Computed properties of Ti2MoSe4Te2 (P3m1)

This crystal was built from V2MoSe4Te2 (P3m1) by replacing V by Ti.

The geometry is from r2SCAN+rVV10 (our DFT code, 500 eV cutoff) under symmetry constraints. Values from rVV10 (our DFT code) follow a separate relaxation.

Computing times, on virtual CPUs of a shared AMD EPYC server
Method | k-points | One run
r2SCAN+rVV10 (our DFT code) | 11×11×2 | 1.9 min on 1 CPU
r2SCAN+rVV10 (VASP) | 11×11×2 | not given
rVV10 (our DFT code) | 11×11×2 | 81 s on 1 CPU
r2SCAN (our DFT code) | 11×11×2 | 69 s on 1 CPU
MS-B86bl (VASP) | 11×11×2 | not given
HSE06 (our DFT code) | 10×10×2 | 1.9 min on 8 CPUs
PBEsol+DMFT (w2dynamics) | 12×12×2 | not given
One run is the wall time to compute the 9-atom cell from scratch, at fixed geometry with those k-points, plus any analysis of its bands, orbitals and charges, which differs between methods. DMFT's k-points and times are for primitive cells, which can have fewer atoms, and one run covers its bands and all the iterations of its loop.

Property | Method and value
Formation energy (eV/atom) | r2SCAN+rVV10 gives −0.876, rVV10 gives −0.689
Volume per atom (Å³) | r2SCAN+rVV10 gives 24.17, rVV10 gives 24.54

It has no band gap in r2SCAN+rVV10. Dynamical mean-field theory (PBEsol+DMFT in w2dynamics; U = 3.2 eV and J = 0.53 eV on Mo d; U = 3.7 eV and J = 0.57 eV on Ti d; a static U of 3 eV on Se p and 2 eV on Te p) describes the paramagnet at 600 K. Such results depend on U and J, and some true Mott insulators stay metals. The paramagnet is a semimetal, or has a gap too narrow to survive at this temperature. It has no large unscreened d moment.

data_Ti2MoSe4Te2
_symmetry_space_group_name_H-M 'P3m1'
_symmetry_Int_Tables_number 156
_cell_length_a 3.502
_cell_length_b 3.502
_cell_length_c 20.48
_cell_angle_alpha 90
_cell_angle_beta 90
_cell_angle_gamma 120
loop_
_atom_site_label
_atom_site_fract_x
_atom_site_fract_y
_atom_site_fract_z
Ti1 0 0 0.9991
Ti2 0.3333 0.6667 0.3113
Se1 0 0 0.2337
Se2 0 0 0.3895
Se3 0.3333 0.6667 0.0771
Se4 0.3333 0.6667 0.9211
Mo1 0 0 0.6401
Te1 0.3333 0.6667 0.5516
Te2 0.3333 0.6667 0.7286

Ti has 6 Se at 2.57 to 2.58 Å.